Relaxed structures: AgCuMn2As2

In AgCuMn2As2, every Cu atom was replaced by Pd or Au. Each began in the structure of AgCuMn2As2, and the atoms and the lattice relaxed within its symmetry.

AgAuMn2As2 (P-4m2), held on the lattice of AgCuMn2As2, spin-polarized, relaxed in PBEsol (VASP):
{"group": "P-4m2", "cell": {"a": 3.653, "c": 6.693}, "sites": [["Ag", "1c", 0.5, 0.5, 0.5], ["As", "2g", 0, 0.5, 0.8271], ["Au", "1d", 0, 0, 0.5], ["Mn", "2g", 0, 0.5, 0.1793]]}
